Crystal record: SrLiO2 (P4/mmm)

This crystal was modelled from SrAgO2 (P4/mmm) by replacing Ag by Li.

Structure relaxed by r2SCAN in our DFT code. Relaxed separately: PBEsol (our DFT code).

Computing times, on virtual CPUs of a shared Intel Xeon server
Method | k-points | One run
r2SCAN (our DFT code) | 9×9×11 | 26 s on 1 CPU
PBEsol (our DFT code) | 9×9×11 | 23 s on 1 CPU
r2SCAN-L (VASP) | 9×9×11 | not given
r2SCAN+D3(BJ)-ATM (our DFT code) | 9×9×11 | 14 s on 1 CPU
HSE06 (our DFT code) | 7×7×9 | 38 s on 2 CPUs
HSEsol+SOC (our DFT code) | 7×7×9 | 75 s on 6 CPUs
RPA@r2SCAN (VASP) | n/a | not given
One run is the wall time to compute the 4-atom cell from scratch, at fixed geometry with those k-points, plus any analysis of its bands, orbitals and charges, which differs between methods. The RPA's time for a cell covers about twenty starts of its program, on the primitive cell and several k-meshes, which count as one run.

The plasma energy is the unscreened one, from the bands' slopes on the Fermi surface, which was sampled on a fine grid of its own, and not on the k-mesh. It is not the plasmon's energy, which is shifted by transitions between bands. Among metals that have been measured, Drude fits to optical data mostly come within 10% of such values for simple and noble metals. They are up to about 40% lower for transition metals and their compounds, and lower still for strongly correlated ones. The mean over directions is a root mean square, and can be far from the value in any one direction: here the values in the basal plane and along c differ by a factor of up to 6.7. In so anisotropic a metal, the value for the direction that conducts least is rough, and can be off twofold or more. The product ρλ of resistivity and mean free path follows from the Fermi surface alone, which was sampled on a fine grid of its own, and not on the k-mesh. It assumes one mean free path λ for all electrons, and gives neither ρ nor λ by itself. The smaller it is, the less resistivity a thin film's or wire's surfaces add. As a guide to real films it is rough: among metals that have been measured, fits to resistivity against thickness match it for some, and are larger for most, at times tenfold. The mean over directions is a harmonic one, and can be far from the value in any one direction: here the values in the basal plane and along c differ more than tenfold.

data_SrLiO2
_symmetry_space_group_name_H-M 'P4/mmm'
_symmetry_Int_Tables_number 123
_cell_length_a 3.915
_cell_length_b 3.915
_cell_length_c 3.451
_cell_angle_alpha 90
_cell_angle_beta 90
_cell_angle_gamma 90
loop_
_atom_site_label
_atom_site_fract_x
_atom_site_fract_y
_atom_site_fract_z
O1 0 0.5 0
Sr1 0.5 0.5 0.5
Li1 0 0 0

Property | Method and value
Formation energy (eV/atom) | r2SCAN gives −2.016, PBEsol gives −1.930
Volume per atom (Å³) | r2SCAN gives 13.22, PBEsol gives 12.97
Drude plasma energy (mean over directions), in eV | r2SCAN gives 3.66, PBEsol gives 3.73
Resistivity times mean free path, ρλ (mean over directions), in 10⁻¹⁶ Ω m² | r2SCAN gives 10.8, PBEsol gives 10.6

It has no band gap in r2SCAN, and the states at the Fermi level are mainly O p. It has none in HSE06 or HSEsol+SOC either.

At 0 K, PBEsol finds it unstable against strain. The RPA's numerical error is about 5 meV per atom in a crystal with a clear gap and 15 in one without, or at times three times that, so it doesn't resolve smaller differences. In RPA@r2SCAN (VASP), at the r2SCAN geometry, this crystal's formation energy from the elements is −2.085 eV/atom.